Relaxed structures: Li2HgGeS2Se2

In Li2HgGeS2Se2, every Hg atom was replaced by Mg, Zn or Cd. Each began in the structure of Li2HgGeS2Se2, and the atoms and the lattice relaxed within its symmetry.

Li2HgGeS2Se2 (C2), relaxed in LDA (GPAW):
{"group": "C2", "cell": {"a": 12.362, "b": 5.596, "c": 5.589, "beta": 116.22}, "sites": [["Ge", "2b", 0, 0.0145, 0.5], ["Hg", "2a", 0, 0.5069, 0], ["Li", "4c", 0.2496, 0.9952, 0.2788], ["S", "4c", 0.1217, 0.2315, 0.3904], ["Se", "4c", 0.1347, 0.7783, 0.8558]]}

Li2HgGeS2Se2 (C2), relaxed in MS-PBEl (VASP):
{"group": "C2", "cell": {"a": 12.727, "b": 5.728, "c": 5.724, "beta": 116.07}, "sites": [["Ge", "2b", 0, 0.0149, 0.5], ["Hg", "2a", 0, 0.5106, 0], ["Li", "4c", 0.249, 0.9955, 0.2777], ["S", "4c", 0.1188, 0.2279, 0.3919], ["Se", "4c", 0.1305, 0.7795, 0.8503]]}

Li2HgGeS2Se2 (C2), relaxed in optB88-vdW (CP2K):
{"group": "C2", "cell": {"a": 12.53, "b": 5.794, "c": 5.784, "beta": 116.88}, "sites": [["Ge", "2b", 0, 0.0151, 0.5], ["Hg", "2a", 0, 0.5062, 0], ["Li", "4c", 0.2497, 0.9961, 0.2778], ["S", "4c", 0.1237, 0.2282, 0.3966], ["Se", "4c", 0.1363, 0.7807, 0.8559]]}

Li2MgGeS2Se2 (C2), relaxed in r2SCAN (our DFT code):
{"group": "C2", "cell": {"a": 12.621, "b": 5.596, "c": 5.586, "beta": 115.54}, "sites": [["Ge", "2b", 0, 0.0136, 0.5], ["Li", "4c", 0.2498, 0.0013, 0.2757], ["Mg", "2a", 0, 0.4922, 0], ["S", "4c", 0.1175, 0.2372, 0.3854], ["Se", "4c", 0.1268, 0.7742, 0.857]]}

Li2MgGeS2Se2 (C2), relaxed in PBEsol (our DFT code):
{"group": "C2", "cell": {"a": 12.512, "b": 5.579, "c": 5.573, "beta": 115.65}, "sites": [["Ge", "2b", 0, 0.0137, 0.5], ["Li", "4c", 0.2496, 0.0001, 0.2775], ["Mg", "2a", 0, 0.4933, 0], ["S", "4c", 0.1188, 0.2379, 0.3854], ["Se", "4c", 0.1292, 0.7741, 0.8586]]}

Li2MgGeS2Se2 (C2), relaxed in LDA (GPAW):
{"group": "C2", "cell": {"a": 12.357, "b": 5.527, "c": 5.521, "beta": 115.83}, "sites": [["Ge", "2b", 0, 0.0134, 0.5], ["Li", "4c", 0.2497, 0.0003, 0.2771], ["Mg", "2a", 0, 0.4941, 0], ["S", "4c", 0.1196, 0.2387, 0.3852], ["Se", "4c", 0.1302, 0.7729, 0.8605]]}

Li2MgGeS2Se2 (C2), relaxed in MS-PBEl (VASP):
{"group": "C2", "cell": {"a": 12.743, "b": 5.655, "c": 5.611, "beta": 115.47}, "sites": [["Ge", "2b", 0, 0.0136, 0.5], ["Li", "4c", 0.2498, 0.5028, 0.7232], ["Mg", "2a", 0, 0.4907, 0], ["S", "4c", 0.1167, 0.2361, 0.3857], ["Se", "4c", 0.126, 0.7746, 0.8567]]}

Li2ZnGeS2Se2 (C2), relaxed in PBEsol (our DFT code):
{"group": "C2", "cell": {"a": 12.695, "b": 5.391, "c": 5.372, "beta": 114.56}, "sites": [["Ge", "2b", 0, 0.0136, 0.5], ["Li", "4c", 0.2498, 0.0015, 0.2801], ["S", "4c", 0.1147, 0.2471, 0.3714], ["Se", "4c", 0.1251, 0.7626, 0.8656], ["Zn", "2a", 0, 0.4951, 0]]}

Li2ZnGeS2Se2 (C2), relaxed in LDA (GPAW):
{"group": "C2", "cell": {"a": 12.556, "b": 5.332, "c": 5.312, "beta": 114.63}, "sites": [["Ge", "2b", 0, 0.0131, 0.5], ["Li", "4c", 0.2498, 0.002, 0.2799], ["S", "4c", 0.1151, 0.2486, 0.3703], ["Se", "4c", 0.1257, 0.761, 0.8679], ["Zn", "2a", 0, 0.4951, 0]]}

Li2ZnGeS2Se2 (C2), relaxed in MS-PBEl (VASP):
{"group": "C2", "cell": {"a": 12.891, "b": 5.452, "c": 5.458, "beta": 114.46}, "sites": [["Ge", "2b", 0, 0.0145, 0.5], ["Li", "4c", 0.2491, 0.0018, 0.275], ["S", "4c", 0.1137, 0.2451, 0.374], ["Se", "4c", 0.1226, 0.7647, 0.8614], ["Zn", "2a", 0, 0.4935, 0]]}

Li2ZnGeS2Se2 (C2), relaxed in optB88-vdW (CP2K):
{"group": "C2", "cell": {"a": 12.745, "b": 5.5, "c": 5.482, "beta": 115.06}, "sites": [["Ge", "2b", 0, 0.0138, 0.5], ["Li", "4c", 0.2499, 0.0019, 0.279], ["S", "4c", 0.1168, 0.2459, 0.3748], ["Se", "4c", 0.1275, 0.7633, 0.8676], ["Zn", "2a", 0, 0.495, 0]]}

Li2CdGeS2Se2 (C2), relaxed in PBEsol (our DFT code):
{"group": "C2", "cell": {"a": 12.524, "b": 5.628, "c": 5.622, "beta": 115.88}, "sites": [["Cd", "2a", 0, 0.4998, 0], ["Ge", "2b", 0, 0.014, 0.5], ["Li", "4c", 0.2496, 0.9977, 0.278], ["S", "4c", 0.1206, 0.2329, 0.3906], ["Se", "4c", 0.1319, 0.778, 0.8557]]}

Li2CdGeS2Se2 (C2), relaxed in LDA (GPAW):
{"group": "C2", "cell": {"a": 12.383, "b": 5.564, "c": 5.556, "beta": 115.95}, "sites": [["Cd", "2a", 0, 0.5004, 0], ["Ge", "2b", 0, 0.0137, 0.5], ["Li", "4c", 0.2496, 0.9978, 0.2777], ["S", "4c", 0.1213, 0.2342, 0.3896], ["Se", "4c", 0.1328, 0.7765, 0.8579]]}

Li2CdGeS2Se2 (C2), relaxed in MS-PBEl (VASP):
{"group": "C2", "cell": {"a": 12.717, "b": 5.72, "c": 5.715, "beta": 115.8}, "sites": [["Cd", "2a", 0, 0.5003, 0], ["Ge", "2b", 0, 0.0144, 0.5], ["Li", "4c", 0.2493, 0.9975, 0.2766], ["S", "4c", 0.119, 0.2305, 0.3923], ["Se", "4c", 0.1293, 0.7803, 0.8514]]}

Li2CdGeS2Se2 (C2), relaxed in optB88-vdW (CP2K):
{"group": "C2", "cell": {"a": 12.563, "b": 5.751, "c": 5.742, "beta": 116.47}, "sites": [["Cd", "2a", 0, 0.4987, 0], ["Ge", "2b", 0, 0.0141, 0.5], ["Li", "4c", 0.2497, 0.9989, 0.2768], ["S", "4c", 0.1231, 0.2316, 0.395], ["Se", "4c", 0.1341, 0.7787, 0.8581]]}
